Relaxed structures: Cu7In

In Cu7In, every In atom was replaced by Cd, Tl or Pb. Each began in the structure of Cu7In, and the atoms and the lattice relaxed within its symmetry.

Cu7In (Fm-3m), relaxed in LDA (VASP):
{"group": "Fm-3m", "cell": {"a": 7.295}, "sites": [["Cu", "4a", 0, 0, 0], ["Cu", "24d", 0, 0.25, 0.25], ["In", "4b", 0, 0, 0.5]]}

Cu7In (Fm-3m), relaxed in r2SCAN-L (VASP):
{"group": "Fm-3m", "cell": {"a": 7.46}, "sites": [["Cu", "4a", 0, 0, 0], ["Cu", "24d", 0, 0.25, 0.25], ["In", "4b", 0, 0, 0.5]]}

Cu7In (Fm-3m), relaxed in r2SCAN+SOC (our DFT code):
{"group": "Fm-3m", "cell": {"a": 7.405}, "sites": [["Cu", "4a", 0, 0, 0], ["Cu", "24d", 0, 0.25, 0.25], ["In", "4b", 0, 0, 0.5]]}

Cu7Cd (Fm-3m), relaxed in PBEsol (our DFT code):
{"group": "Fm-3m", "cell": {"a": 7.334}, "sites": [["Cd", "4b", 0, 0, 0.5], ["Cu", "4a", 0, 0, 0], ["Cu", "24d", 0, 0.25, 0.25]]}

Cu7Cd (Fm-3m), relaxed in LDA (VASP):
{"group": "Fm-3m", "cell": {"a": 7.263}, "sites": [["Cd", "4b", 0, 0, 0.5], ["Cu", "4a", 0, 0, 0], ["Cu", "24d", 0, 0.25, 0.25]]}

Cu7Cd (Fm-3m), relaxed in r2SCAN-L (VASP):
{"group": "Fm-3m", "cell": {"a": 7.433}, "sites": [["Cd", "4b", 0, 0, 0.5], ["Cu", "4a", 0, 0, 0], ["Cu", "24d", 0, 0.25, 0.25]]}

Cu7Cd (Fm-3m), relaxed in r2SCAN+SOC (our DFT code):
{"group": "Fm-3m", "cell": {"a": 7.369}, "sites": [["Cd", "4b", 0, 0, 0.5], ["Cu", "4a", 0, 0, 0], ["Cu", "24d", 0, 0.25, 0.25]]}

Cu7Cd (Fm-3m), relaxed in HSE06 (our DFT code):
{"group": "Fm-3m", "cell": {"a": 7.477}, "sites": [["Cd", "4b", 0, 0, 0.5], ["Cu", "4a", 0, 0, 0], ["Cu", "24d", 0, 0.25, 0.25]]}

Cu7Tl (Fm-3m), relaxed in PBEsol (our DFT code):
{"group": "Fm-3m", "cell": {"a": 7.427}, "sites": [["Cu", "4a", 0, 0, 0], ["Cu", "24d", 0, 0.25, 0.25], ["Tl", "4b", 0, 0, 0.5]]}

Cu7Tl (Fm-3m), relaxed in LDA (VASP):
{"group": "Fm-3m", "cell": {"a": 7.35}, "sites": [["Cu", "4a", 0, 0, 0], ["Cu", "24d", 0, 0.25, 0.25], ["Tl", "4b", 0, 0, 0.5]]}

Cu7Tl (Fm-3m), relaxed in r2SCAN-L (VASP):
{"group": "Fm-3m", "cell": {"a": 7.525}, "sites": [["Cu", "4a", 0, 0, 0], ["Cu", "24d", 0, 0.25, 0.25], ["Tl", "4b", 0, 0, 0.5]]}

Cu7Tl (Fm-3m), relaxed in r2SCAN+SOC (our DFT code):
{"group": "Fm-3m", "cell": {"a": 7.457}, "sites": [["Cu", "4a", 0, 0, 0], ["Cu", "24d", 0, 0.25, 0.25], ["Tl", "4b", 0, 0, 0.5]]}

Cu7Tl (Fm-3m), relaxed in HSE06 (our DFT code):
{"group": "Fm-3m", "cell": {"a": 7.564}, "sites": [["Cu", "4a", 0, 0, 0], ["Cu", "24d", 0, 0.25, 0.25], ["Tl", "4b", 0, 0, 0.5]]}

Cu7Pb (Fm-3m), relaxed in PBEsol (our DFT code):
{"group": "Fm-3m", "cell": {"a": 7.475}, "sites": [["Cu", "4a", 0, 0, 0], ["Cu", "24d", 0, 0.25, 0.25], ["Pb", "4b", 0, 0, 0.5]]}

Cu7Pb (Fm-3m), relaxed in LDA (VASP):
{"group": "Fm-3m", "cell": {"a": 7.397}, "sites": [["Cu", "4a", 0, 0, 0], ["Cu", "24d", 0, 0.25, 0.25], ["Pb", "4b", 0, 0, 0.5]]}

Cu7Pb (Fm-3m), relaxed in r2SCAN-L (VASP):
{"group": "Fm-3m", "cell": {"a": 7.579}, "sites": [["Cu", "4a", 0, 0, 0], ["Cu", "24d", 0, 0.25, 0.25], ["Pb", "4b", 0, 0, 0.5]]}

Cu7Pb (Fm-3m), relaxed in r2SCAN+SOC (our DFT code):
{"group": "Fm-3m", "cell": {"a": 7.507}, "sites": [["Cu", "4a", 0, 0, 0], ["Cu", "24d", 0, 0.25, 0.25], ["Pb", "4b", 0, 0, 0.5]]}

Cu7Pb (Fm-3m), relaxed in HSE06 (our DFT code):
{"group": "Fm-3m", "cell": {"a": 7.61}, "sites": [["Cu", "4a", 0, 0, 0], ["Cu", "24d", 0, 0.25, 0.25], ["Pb", "4b", 0, 0, 0.5]]}

Cu7Cd (Fm-3m), held on the lattice of Cu7In, relaxed in r2SCAN (our DFT code):
{"group": "Fm-3m", "cell": {"a": 7.405}, "sites": [["Cd", "4b", 0, 0, 0.5], ["Cu", "4a", 0, 0, 0], ["Cu", "24d", 0, 0.25, 0.25]]}

Cu7Cd (Fm-3m), held on the lattice of Cu7In, relaxed in PBEsol (our DFT code):
{"group": "Fm-3m", "cell": {"a": 7.371}, "sites": [["Cd", "4b", 0, 0, 0.5], ["Cu", "4a", 0, 0, 0], ["Cu", "24d", 0, 0.25, 0.25]]}

Cu7Cd (Fm-3m), held on the lattice of Cu7In, relaxed in LDA (VASP):
{"group": "Fm-3m", "cell": {"a": 7.293}, "sites": [["Cd", "4b", 0, 0, 0.5], ["Cu", "4a", 0, 0, 0], ["Cu", "24d", 0, 0.25, 0.25]]}

Cu7Cd (Fm-3m), held on the lattice of Cu7In, relaxed in r2SCAN-L (VASP):
{"group": "Fm-3m", "cell": {"a": 7.46}, "sites": [["Cd", "4b", 0, 0, 0.5], ["Cu", "4a", 0, 0, 0], ["Cu", "24d", 0, 0.25, 0.25]]}

Cu7Cd (Fm-3m), held on the lattice of Cu7In, relaxed in r2SCAN+SOC (our DFT code):
{"group": "Fm-3m", "cell": {"a": 7.405}, "sites": [["Cd", "4b", 0, 0, 0.5], ["Cu", "4a", 0, 0, 0], ["Cu", "24d", 0, 0.25, 0.25]]}

Cu7Cd (Fm-3m), held on the lattice of Cu7In, relaxed in HSE06 (our DFT code):
{"group": "Fm-3m", "cell": {"a": 7.508}, "sites": [["Cd", "4b", 0, 0, 0.5], ["Cu", "4a", 0, 0, 0], ["Cu", "24d", 0, 0.25, 0.25]]}
